Relaxed structures: Gd

Films of Gd with (0001) faces were cut to different thicknesses. Each has the bulk's composition, and bare surfaces. The in-plane lattice was held at the bulk's, and all atoms relaxed.

The (0001) surface of Gd (P63/mmc), 8.5 Å film, spin-polarized, relaxed in PBEsol (VASP):
3
Lattice="3.5629 0 0 -1.7815 3.0856 0 0 0 18.6998" pbc="T T F"
Gd 0 2.057 6.582
Gd 1.781 1.029 9.35
Gd 0 2.057 12.118
